Relaxed structures: In4BAs3Sb2

Biaxial strain was applied to In4BAs3Sb2 in the (001) plane. Positive strain is tensile. Indices refer to the conventional cell of the ordered crystal (Cm). The atoms and the rest of the lattice relaxed, so that the only stress is the imposed one.

In4BAs3Sb2 (Cm), relaxed in SG4 (VASP):
{"group": "Cm", "cell": {"a": 14.047, "b": 4.192, "c": 10.36, "beta": 118.46}, "sites": [["As", "2a", 0.0001, 0, 0.7706], ["As", "2a", 0.1029, 0.5, 0.1831], ["As", "2a", 0.2912, 0.5, 0.9407], ["B", "2a", 0.1023, 0.5, 0.3824], ["In", "2a", 0.1908, 0, 0.7835], ["In", "2a", 0.2967, 0.5, 0.1971], ["In", "2a", 0.4057, 0, 0.6088], ["In", "2a", 0.499, 0.5, 0.0234], ["Sb", "2a", 0.1799, 0, 0.5039], ["Sb", "2a", 0.4315, 0, 0.3566]]}

In4BAs3Sb2 (Cm), -1% biaxial strain in the (001) plane, relaxed in r2SCAN (VASP):
{"group": "Cm", "cell": {"a": 13.993, "b": 4.189, "c": 10.442, "beta": 117.9}, "sites": [["As", "2a", 0.0001, 0, 0.7702], ["As", "2a", 0.1023, 0.5, 0.1822], ["As", "2a", 0.2917, 0.5, 0.9415], ["B", "2a", 0.1013, 0.5, 0.3809], ["In", "2a", 0.1921, 0, 0.7852], ["In", "2a", 0.2967, 0.5, 0.1961], ["In", "2a", 0.4064, 0, 0.6095], ["In", "2a", 0.4995, 0.5, 0.022], ["Sb", "2a", 0.1806, 0, 0.5062], ["Sb", "2a", 0.4293, 0, 0.3562]]}

In4BAs3Sb2 (Cm), -1% biaxial strain in the (001) plane, relaxed in PBEsol (VASP):
{"group": "Cm", "cell": {"a": 13.929, "b": 4.164, "c": 10.396, "beta": 117.84}, "sites": [["As", "2a", 0.0001, 0, 0.2294], ["As", "2a", 0.2086, 0, 0.0591], ["As", "2a", 0.3972, 0, 0.8168], ["B", "2a", 0.398, 0, 0.6178], ["In", "2a", 0.0004, 0, 0.977], ["In", "2a", 0.0942, 0.5, 0.3909], ["In", "2a", 0.2032, 0, 0.804], ["In", "2a", 0.3085, 0.5, 0.2165], ["Sb", "2a", 0.0699, 0.5, 0.6433], ["Sb", "2a", 0.3201, 0.5, 0.4953]]}

In4BAs3Sb2 (Cm), -1% biaxial strain in the (001) plane, relaxed in SG4 (VASP):
{"group": "Cm", "cell": {"a": 13.906, "b": 4.151, "c": 10.381, "beta": 117.77}, "sites": [["As", "2a", 0.103, 0.5, 0.1838], ["As", "2a", 0.2909, 0.5, 0.9405], ["As", "2a", 0.4999, 0.5, 0.7715], ["B", "2a", 0.1025, 0.5, 0.3825], ["In", "2a", 0.191, 0, 0.7822], ["In", "2a", 0.2967, 0.5, 0.1958], ["In", "2a", 0.406, 0, 0.6093], ["In", "2a", 0.4993, 0.5, 0.0238], ["Sb", "2a", 0.1798, 0, 0.5035], ["Sb", "2a", 0.431, 0, 0.3571]]}

In4BAs3Sb2 (Cm), +1% biaxial strain in the (001) plane, relaxed in r2SCAN (VASP):
{"group": "Cm", "cell": {"a": 14.275, "b": 4.273, "c": 10.415, "beta": 119.21}, "sites": [["As", "2a", 0.208, 0, 0.0585], ["As", "2a", 0.398, 0, 0.8191], ["As", "2a", 0.4994, 0.5, 0.231], ["B", "2a", 0.3991, 0, 0.6196], ["In", "2a", 0.0012, 0, 0.9786], ["In", "2a", 0.0939, 0.5, 0.3908], ["In", "2a", 0.2032, 0, 0.802], ["In", "2a", 0.3084, 0.5, 0.2127], ["Sb", "2a", 0.0699, 0.5, 0.6446], ["Sb", "2a", 0.319, 0.5, 0.4929]]}

In4BAs3Sb2 (Cm), +1% biaxial strain in the (001) plane, relaxed in PBEsol (VASP):
{"group": "Cm", "cell": {"a": 14.21, "b": 4.248, "c": 10.361, "beta": 119.19}, "sites": [["As", "2a", 0.2082, 0, 0.0589], ["As", "2a", 0.3974, 0, 0.8181], ["As", "2a", 0.4997, 0.5, 0.2309], ["B", "2a", 0.3984, 0, 0.6181], ["In", "2a", 0.001, 0, 0.9777], ["In", "2a", 0.0946, 0.5, 0.3915], ["In", "2a", 0.2031, 0, 0.8018], ["In", "2a", 0.3089, 0.5, 0.2143], ["Sb", "2a", 0.0689, 0.5, 0.6441], ["Sb", "2a", 0.3198, 0.5, 0.4947]]}

In4BAs3Sb2 (Cm), +1% biaxial strain in the (001) plane, relaxed in SG4 (VASP):
{"group": "Cm", "cell": {"a": 14.187, "b": 4.234, "c": 10.343, "beta": 119.16}, "sites": [["As", "2a", 0.0003, 0, 0.7698], ["As", "2a", 0.1028, 0.5, 0.1824], ["As", "2a", 0.2914, 0.5, 0.9408], ["B", "2a", 0.1021, 0.5, 0.3822], ["In", "2a", 0.1905, 0, 0.7846], ["In", "2a", 0.2968, 0.5, 0.1982], ["In", "2a", 0.4055, 0, 0.6085], ["In", "2a", 0.4987, 0.5, 0.0231], ["Sb", "2a", 0.18, 0, 0.5043], ["Sb", "2a", 0.432, 0, 0.3562]]}

In4BAs3Sb2 (Cm), +2% biaxial strain in the (001) plane, relaxed in r2SCAN (VASP):
{"group": "Cm", "cell": {"a": 14.417, "b": 4.316, "c": 10.405, "beta": 119.87}, "sites": [["As", "2a", 0.2079, 0, 0.0586], ["As", "2a", 0.3982, 0, 0.8197], ["As", "2a", 0.4992, 0.5, 0.2316], ["B", "2a", 0.3993, 0, 0.6198], ["In", "2a", 0.0015, 0, 0.9789], ["In", "2a", 0.094, 0.5, 0.3909], ["In", "2a", 0.203, 0, 0.8011], ["In", "2a", 0.3086, 0.5, 0.2118], ["Sb", "2a", 0.0696, 0.5, 0.6449], ["Sb", "2a", 0.3188, 0.5, 0.4925]]}

In4BAs3Sb2 (Cm), +2% biaxial strain in the (001) plane, relaxed in PBEsol (VASP):
{"group": "Cm", "cell": {"a": 14.351, "b": 4.291, "c": 10.349, "beta": 119.89}, "sites": [["As", "2a", 0.2081, 0, 0.0588], ["As", "2a", 0.3976, 0, 0.8186], ["As", "2a", 0.4995, 0.5, 0.2316], ["B", "2a", 0.3986, 0, 0.6183], ["In", "2a", 0.0013, 0, 0.978], ["In", "2a", 0.0948, 0.5, 0.3917], ["In", "2a", 0.2029, 0, 0.8008], ["In", "2a", 0.3091, 0.5, 0.2133], ["Sb", "2a", 0.0684, 0.5, 0.6444], ["Sb", "2a", 0.3197, 0.5, 0.4944]]}

In4BAs3Sb2 (Cm), +2% biaxial strain in the (001) plane, relaxed in SG4 (VASP):
{"group": "Cm", "cell": {"a": 14.327, "b": 4.276, "c": 10.329, "beta": 119.87}, "sites": [["As", "2a", 0.0004, 0, 0.769], ["As", "2a", 0.1027, 0.5, 0.1818], ["As", "2a", 0.2916, 0.5, 0.9409], ["B", "2a", 0.1019, 0.5, 0.382], ["In", "2a", 0.1903, 0, 0.7857], ["In", "2a", 0.2969, 0.5, 0.1993], ["In", "2a", 0.4053, 0, 0.6081], ["In", "2a", 0.4983, 0.5, 0.0227], ["Sb", "2a", 0.1801, 0, 0.5046], ["Sb", "2a", 0.4325, 0, 0.3558]]}

In4BAs3Sb2 (Cm), +2% biaxial strain in the (001) plane, other dimensions held, relaxed in r2SCAN (VASP):
{"group": "Cm", "cell": {"a": 14.417, "b": 4.316, "c": 10.476, "beta": 119.03}, "sites": [["As", "2a", 0.2077, 0, 0.0583], ["As", "2a", 0.398, 0, 0.8193], ["As", "2a", 0.4995, 0.5, 0.2318], ["B", "2a", 0.3998, 0, 0.6205], ["In", "2a", 0.0012, 0, 0.9788], ["In", "2a", 0.0941, 0.5, 0.3907], ["In", "2a", 0.2025, 0, 0.8014], ["In", "2a", 0.3082, 0.5, 0.2116], ["Sb", "2a", 0.07, 0.5, 0.6448], ["Sb", "2a", 0.3191, 0.5, 0.4928]]}

In4BAs3Sb2 (Cm), +2% biaxial strain in the (001) plane, other dimensions held, relaxed in PBEsol (VASP):
{"group": "Cm", "cell": {"a": 14.351, "b": 4.291, "c": 10.424, "beta": 118.99}, "sites": [["As", "2a", 0.0002, 0, 0.7682], ["As", "2a", 0.1026, 0.5, 0.1818], ["As", "2a", 0.2922, 0.5, 0.9413], ["B", "2a", 0.1009, 0.5, 0.381], ["In", "2a", 0.1913, 0, 0.787], ["In", "2a", 0.2976, 0.5, 0.1988], ["In", "2a", 0.4051, 0, 0.6086], ["In", "2a", 0.499, 0.5, 0.0222], ["Sb", "2a", 0.18, 0, 0.5055], ["Sb", "2a", 0.4311, 0, 0.3556]]}

In4BAs3Sb2 (Cm), +2% biaxial strain in the (001) plane, other dimensions held, relaxed in SG4 (VASP):
{"group": "Cm", "cell": {"a": 14.327, "b": 4.276, "c": 10.407, "beta": 118.94}, "sites": [["As", "2a", 0.0001, 0, 0.7688], ["As", "2a", 0.1028, 0.5, 0.1822], ["As", "2a", 0.2919, 0.5, 0.941], ["B", "2a", 0.1014, 0.5, 0.3814], ["In", "2a", 0.1907, 0, 0.786], ["In", "2a", 0.2975, 0.5, 0.1988], ["In", "2a", 0.4051, 0, 0.6085], ["In", "2a", 0.4988, 0.5, 0.0229], ["Sb", "2a", 0.1797, 0, 0.5044], ["Sb", "2a", 0.4319, 0, 0.3559]]}
